Relaxed structures: NaGaCl4

In NaGaCl4, one Na atom in 4 was replaced by K or Cd. All runs used one cell of 24 atoms, in which the atoms and the lattice relaxed.

NaGaCl4 (P212121), relaxed in PBEsol:
{"group": "P2_12_12_1", "cell": {"a": 6.164, "b": 9.805, "c": 10.365}, "sites": [["Cl", "4a", 0.1402, 0.5671, 0.6015], ["Cl", "4a", 0.1747, 0.931, 0.6219], ["Cl", "4a", 0.1844, 0.742, 0.9057], ["Cl", "4a", 0.187, 0.7489, 0.2817], ["Ga", "4a", 0.0423, 0.746, 0.7126], ["Na", "4a", 0.0659, 0.0212, 0.3586]]}

K substituting for Na in NaGaCl4 (P212121), 1 in 4, relaxed in PBEsol:
24
Lattice="6.1981 0.0607 -0.0512 0.0945 10.0111 -0.3126 -0.0748 -0.3258 10.5308" pbc="T T T"
Cl 2.281 4.323 0.825
Cl 4.267 7.567 0.798
Cl 2.11 0.768 1.221
Na 5.836 5.243 1.208
Ga 2.91 2.639 2.056
Cl 5.101 2.592 2.089
Cl 1.174 7.276 2.693
Ga 3.351 7.465 2.778
Cl 4.297 5.731 3.743
K 0.389 0.217 3.915
Cl 3.755 9.279 3.928
Cl 2.108 2.816 4.084
Cl 5.031 2.168 6.121
Cl 0.878 5.349 6.272
Na 3.599 4.609 6.371
Cl 1.12 8.901 6.414
Ga 0.275 7.126 7.397
Cl 4.281 7.246 7.352
Cl 1.868 2.154 8.102
Ga 5.884 2.218 8.146
Na 2.673 9.53 8.753
Cl 5.081 4.071 9.013
Cl 5.226 0.501 9.323
Cl 1.12 7.163 9.404

Cd substituting for Na in NaGaCl4 (P212121), 1 in 4, spin-polarized, relaxed in PBEsol:
24
Lattice="6.0634 -0.1358 0.0102 -0.2196 9.9438 0.2884 0.0242 0.2984 10.9025" pbc="T T T"
Cl 2.087 4.174 1.204
Cl 1.866 0.581 1.311
Cl 4.067 7.368 1.315
Na 5.483 4.924 1.562
Ga 2.668 2.377 2.306
Cl 4.844 2.321 2.382
Cl 0.976 7.069 3.13
Ga 3.157 7.26 3.288
Cl 1.805 2.373 4.318
Cl 3.984 5.515 4.319
Cd 0.465 9.698 4.334
Cl 3.536 9.103 4.441
Cl 4.884 2.767 6.672
Cl 0.799 6.153 6.83
Na 3.427 5.133 7.186
Cl 0.953 9.698 7.248
Cl 4.052 7.732 8.099
Ga 0.17 7.816 8.102
Cl 1.862 2.948 8.626
Ga 5.734 2.755 8.674
Na 2.481 0.292 9.488
Cl 4.939 4.543 9.683
Cl 5.171 0.954 9.782
Cl 1.007 7.724 10.114
